Monoclinic MgY4Se7 from first principles

The starting structure is a calculated one from the Alexandria database (agm006070461).

We optimised the atoms and lattice with plane-wave PBEsol in our DFT code, keeping the symmetry. We then ran the hybrid HSE06 (VASP) on the result. For comparison we relaxed it with the machine-learned potential MACE-MPA-0 and r2SCAN (our DFT code).

Computing times, on virtual CPUs of a shared AMD EPYC server
Method | k-points | One run
PBEsol (our DFT code) | 6×6×2 | 54 s on 1 CPU
r2SCAN (our DFT code) | 6×6×2 | 61 s on 1 CPU
mBEEF (VASP) | 6×6×2 | not given
HSE06 (VASP) | 4×4×1 | not given
DD-RSH-CAM (VASP) | 4×4×1 | not given
MACE-MPA-0 | n/a | under 1 s on 1 CPU
One run is the wall time to compute the 12-atom cell from scratch, at fixed geometry with those k-points, plus any analysis of its bands, orbitals and charges, which differs between methods. One run of DD-RSH-CAM (VASP) leaves out the run for its permittivity.

A review of the runs doubts the band gap from r2SCAN (our DFT code), as this method may have relaxed the cell to another structure than the given one.

The crystal is monoclinic (Cm). Its primitive cell in POSCAR format:
MgY4Se7
1.0
-1.9599 -6.5004 0.0002
1.9599 -6.5004 0.0002
0 3.144 11.4456
Mg Se Y
1 7 4
Direct
0.1198 0.1198 0.4182
0.9628 0.9628 0.2218
0.7353 0.7353 0.3437
0.6572 0.6572 0.0395
0.5247 0.5247 0.5153
0.3331 0.3331 0.94
0.2628 0.2628 0.6354
0.0326 0.0326 0.782
0.9939 0.9939 0.0008
0.8902 0.8902 0.5621
0.686 0.686 0.7842
0.3 0.3 0.1892

Mg has 6 Se at 2.66 to 2.75 Å.

Band gap (eV): PBEsol gives 0.58, HSE06 gives 1.38, r2SCAN gives 1.04
Formation energy (eV/atom): PBEsol gives −1.786, MACE-MPA-0 gives −1.766, r2SCAN gives −2.057
Volume per atom (Å³): PBEsol gives 24.30, MACE-MPA-0 gives 25.43, r2SCAN gives 25.22
Bulk modulus (GPa): PBEsol gives 66, MACE-MPA-0 gives 58, r2SCAN gives 65
Harmonic-mean electron mass (m_e): PBEsol gives 0.520, r2SCAN gives 0.570
Harmonic-mean hole mass (m_e): PBEsol gives 0.50, r2SCAN gives 0.52

In PBEsol the gap is indirect; the valence edge is mainly Se p; the conduction edge is mainly Y d.

At 0 K, PBEsol finds no imaginary vibration at the zone centre, though r2SCAN finds a vibration that is very soft or unstable.